Relaxed structures: SnSi3CGe3

Biaxial strain was applied to SnSi3CGe3 in the (001) plane. Positive strain is tensile. Indices refer to the conventional cell of the ordered crystal (Cm). The atoms and the rest of the lattice relaxed, so that the only stress is the imposed one.

SnSi3CGe3 (Cm), -1.5% biaxial strain in the (001) plane, relaxed in PBEsol (GPAW):
{"group": "Cm", "cell": {"a": 12.369, "b": 3.783, "c": 6.688, "beta": 99.12}, "sites": [["C", "2a", 0.4304, 0, 0.7838], ["Ge", "2a", 0.1873, 0.5, 0.5812], ["Ge", "2a", 0.1993, 0, 0.0507], ["Ge", "2a", 0.4355, 0.5, 0.3305], ["Si", "2a", 0.2418, 0.5, 0.2581], ["Si", "2a", 0.276, 0, 0.7483], ["Si", "2a", 0.4917, 0, 0.5403], ["Sn", "2a", 0.488, 0.5, 0.9571]]}

SnSi3CGe3 (Cm), +1.5% biaxial strain in the (001) plane, relaxed in PBEsol (GPAW):
{"group": "Cm", "cell": {"a": 12.746, "b": 3.898, "c": 6.573, "beta": 100.42}, "sites": [["C", "2a", 0.4295, 0, 0.7847], ["Ge", "2a", 0.1875, 0.5, 0.5825], ["Ge", "2a", 0.1987, 0, 0.049], ["Ge", "2a", 0.4341, 0.5, 0.3336], ["Si", "2a", 0.2426, 0.5, 0.2554], ["Si", "2a", 0.2773, 0, 0.7457], ["Si", "2a", 0.4921, 0, 0.5413], ["Sn", "2a", 0.4882, 0.5, 0.9577]]}

SnSi3CGe3 (Cm), +3% biaxial strain in the (001) plane, relaxed in PBEsol (GPAW):
{"group": "Cm", "cell": {"a": 12.934, "b": 3.956, "c": 6.521, "beta": 101.08}, "sites": [["C", "2a", 0.071, 0.5, 0.215], ["Ge", "2a", 0.0666, 0, 0.6651], ["Ge", "2a", 0.3016, 0.5, 0.9517], ["Ge", "2a", 0.3122, 0, 0.4166], ["Si", "2a", 0.0079, 0.5, 0.4582], ["Si", "2a", 0.222, 0.5, 0.2553], ["Si", "2a", 0.2571, 0, 0.7458], ["Sn", "2a", 0.0117, 0, 0.0423]]}

SnSi3CGe3 (Cm), +3% biaxial strain in the (001) plane, other dimensions held, relaxed in PBEsol (GPAW):
{"group": "Cm", "cell": {"a": 12.934, "b": 3.956, "c": 6.632, "beta": 100.05}, "sites": [["C", "2a", 0.0713, 0.5, 0.2164], ["Ge", "2a", 0.0663, 0, 0.6654], ["Ge", "2a", 0.3013, 0.5, 0.9502], ["Ge", "2a", 0.3119, 0, 0.4173], ["Si", "2a", 0.0081, 0.5, 0.4586], ["Si", "2a", 0.2225, 0.5, 0.2543], ["Si", "2a", 0.2567, 0, 0.745], ["Sn", "2a", 0.0119, 0, 0.0429]]}
